Relaxed structures: MoGeO4

Films of MoGeO4 with (110) faces were cut to different thicknesses. Each has the bulk's composition, and bare surfaces. Indices refer to the conventional cell of the ordered crystal (I41md). The in-plane lattice was held at the bulk's, and all atoms relaxed.

The (110) surface of MoGeO4 (I41md), 4.5 Å film, spin-polarized, relaxed in r2SCAN:
12
Lattice="5.4538 -0.0064 0 -2.0382 5.0586 0 0 0 17.0132" pbc="T T F"
O 1.471 3.348 6.055
O 4.687 0.773 6.601
Ge 1.145 0.662 6.844
Mo 2.233 4.194 7.317
O -1.397 3.991 7.567
O 2.099 2.179 8.352
O 1.08 4.708 8.661
O -0.378 1.461 9.446
Mo 3.252 1.664 9.697
Ge 0.126 3.191 10.17
O 3.668 3.302 10.412
O 2.49 0.819 10.958

The (110) surface of MoGeO4 (I41md), 4.5 Å film, spin-polarized, relaxed in PBEsol:
12
Lattice="5.4518 -0.0007 0 -2.0322 5.0589 0 0 0 17.0132" pbc="T T F"
O 1.735 2.95 6.162
O 4.712 0.514 6.305
Ge 0.996 1.037 7.285
Mo 2.292 4.147 7.291
O -1.481 4.155 8.074
O 0.982 4.89 8.342
O 1.999 2.36 8.671
O -0.465 1.626 8.939
Mo 3.308 1.617 9.722
Ge -0.02 3.567 9.728
O 3.696 3.043 10.709
O 2.751 0.421 10.852

The (110) surface of MoGeO4 (I41md), 6.8 Å film, spin-polarized, relaxed in r2SCAN:
18
Lattice="5.4538 -0.0064 0 -2.0382 5.0586 0 0 0 19.2715" pbc="T T F"
O 1.675 3.022 6.194
O 4.4 0.531 6.467
Ge 1.068 1.396 7.161
Mo 2.381 4.146 7.392
O -1.372 4.263 8.054
O 2.439 1.98 8.37
O -0.224 2.027 8.73
O 1.201 4.398 8.8
Mo 3.564 1.235 9.636
Ge -0.299 3.594 9.636
O 1.926 0.227 10.472
O 3.672 3.074 10.541
O 4.674 0.468 10.902
O 0.721 2.848 11.218
Mo 1.252 1.228 11.879
Ge 2.605 4.037 12.111
O 2.599 1.748 12.804
O 0.472 0.155 13.078

The (110) surface of MoGeO4 (I41md), 6.8 Å film, spin-polarized, relaxed in PBEsol:
18
Lattice="5.4518 -0.0007 0 -2.0322 5.0589 0 0 0 19.2715" pbc="T T F"
O 1.66 3.024 6.188
O 4.487 0.523 6.465
Ge 1.001 1.35 7.204
Mo 2.393 4.11 7.39
O -1.334 4.268 8.031
O 2.459 2.026 8.375
O -0.231 2.009 8.734
O 1.223 4.43 8.798
Mo 3.558 1.231 9.636
Ge -0.294 3.598 9.636
O 1.946 0.257 10.473
O 3.66 3.063 10.538
O 4.705 0.507 10.897
O 0.715 2.882 11.241
Mo 1.213 1.224 11.881
Ge 2.59 3.962 12.068
O 2.555 1.829 12.806
O 0.478 0.138 13.084
